Magnetic moments of V2Al4O9 (Pbam)

The starting structure is that of Bi2Al4O9 (Pbam), with Bi replaced by V.

Method
VASP relaxed the atoms and the lattice in PBE+U, with PBE PAW potentials (O, Al, V_pv), a 520 eV cutoff, Gaussian smearing of 0.05 eV, U = 3.25 eV on V d and 3×3×4 k-points along the computed cell's own vectors. r2SCAN was run once at that geometry, with no U, from the same starting spins. The spins are collinear and spin–orbit coupling is left out, so no moment has an orbital part. An atom's moment is the part within a sphere round it, so the atoms' moments needn't add up to the cell's. In a test, such moments on V to Ni lay typically 0.2 to 0.4 μB from measured ordered moments. In a test, a search of spin orders like the one below ended with antiparallel spins for three in four known antiferromagnets, and with parallel ones for seven in eight ferromagnets.

Computing times, on virtual CPUs of a shared Intel Xeon server
Method | k-points | Work | Runs | Total CPU time
PBE+U (VASP) | 3×3×4 | 1 cell of 30 atoms, relaxed | 9 | 5.5 h
r2SCAN (VASP) | 3×3×4 | 1 cell of 30 atoms, fixed geometry | 1 | 70 min
A total includes any relaxation, mostly from another method's geometry, and further runs for band edges, spin states, other properties or references, whose cells and meshes can differ.

A machine-learned potential finds that the relaxed structure, once disturbed, distorts and gains about 28 meV per atom or more. The PBE+U formation energy is against the pure elements, each relaxed by the same method but with no U on V. It includes the fitted corrections of Wang et al. (2021) that the Materials Project uses: −0.687 eV for each O and −1.700 eV for each V. In a test on known compounds, such values lay typically 0.05 eV per atom from measured enthalpies, and over 0.18 in one case of ten. It doesn't show whether the crystal is stable against other compounds.

Structure
The crystal is orthorhombic (Pbam). Its 30-atom cell in extended XYZ format, in Å:
30
Lattice="7.535 0 0 0 8.0342 0 0 0 5.7993" pbc="T T T"
O 2.53 7.649 0
O 5.005 0.385 0
O 6.297 4.403 0
O 1.238 3.632 0
O 2.704 7.382 2.9
O 4.831 0.653 2.9
O 6.472 4.67 2.9
O 1.063 3.364 2.9
O 6.736 2.271 1.409
O 0.799 5.764 1.409
O 2.968 1.746 4.391
O 4.567 6.288 4.391
O 0 0 2.9
O 3.768 4.017 2.9
O 2.968 1.746 1.409
O 4.567 6.288 1.409
O 6.736 2.271 4.391
O 0.799 5.764 4.391
Al 1.072 6.74 2.9
Al 6.463 1.294 2.9
Al 4.839 5.311 2.9
Al 2.696 2.723 2.9
Al 0 4.017 1.499
Al 3.768 0 4.3
Al 0 4.017 4.3
Al 3.768 0 1.499
V 2.081 5.704 0
V 5.455 2.33 0
V 5.848 6.348 0
V 1.687 1.687 0

Spin moments in μB, in the same order of atoms:
PBE+U: 0.01 −0.01 0.01 −0.01 0.00 0.00 0.00 0.00 0.02 −0.02 0.02 −0.02 0.00 0.00 0.02 −0.02 0.02 −0.02 0.00 0.00 0.00 0.00 0.00 0.00 0.00 0.00 1.91 −1.91 1.91 −1.91
r2SCAN: 0.01 −0.01 0.01 −0.01 0.00 0.00 0.00 0.00 0.02 −0.02 0.02 −0.02 0.00 0.00 0.02 −0.02 0.02 −0.02 0.00 0.00 0.00 0.00 0.00 0.00 0.00 0.00 1.86 −1.86 1.86 −1.86

Results
Net spin moment of the 30-atom cell: PBE+U gives 0.00 μB, r2SCAN gives 0.00 μB
Formation energy: PBE+U gives −2.951 eV/atom
Volume: PBE+U gives 11.70 Å³ per atom

In PBE+U the state given has antiparallel spins that cancel, and a gap at the computed k-points. Its spins started with sizes of 3 μB on V. The crystal was first relaxed from a start with parallel spins, and two other patterns of signs were then tried at that geometry. The lower lay 1 meV per atom of V below the first state, so it was relaxed in its turn and is the one given. The first had parallel spins, with a net moment of 8.00 μB for this cell. So small a difference leaves the true order open. The relaxation kept the symmetry of the atoms and their starting spins. Any distortions of under 0.02 Å were then averaged out.